Relaxed structures: CsKAgInCl6

The Ag and In atoms of CsKAgInCl6 were arranged in different patterns on the sites that they share. All patterns used one cell of 20 atoms with 4 of these sites, and the atoms and the lattice relaxed.

CsKAgInCl6 (P42/mmc), unstable to distortion according to a learned potential, relaxed in PBEsol (VASP):
{"group": "P4_2/mmc", "cell": {"a": 7.35, "c": 10.303}, "sites": [["Ag", "2e", 0, 0, 0.25], ["Cl", "2a", 0, 0, 0], ["Cl", "2b", 0.5, 0.5, 0], ["Cl", "8n", 0.261, 0.261, 0.25], ["Cs", "2c", 0, 0.5, 0], ["In", "2f", 0.5, 0.5, 0.25], ["K", "2d", 0, 0.5, 0.5]]}

CsKAgInCl6 (P4/nmm), unstable to distortion according to a learned potential, relaxed in PBEsol (VASP):
{"group": "P4/nmm", "origin": 2, "cell": {"a": 7.306, "c": 10.555}, "sites": [["Ag", "2b", 0.25, 0.75, 0.5], ["Cl", "4d", 0, 0, 0], ["Cl", "4e", 0, 0, 0.5], ["Cl", "4f", 0.25, 0.75, 0.2321], ["Cs", "2c", 0.25, 0.25, 0.2678], ["In", "2a", 0.25, 0.75, 0], ["K", "2c", 0.25, 0.25, 0.6793]]}
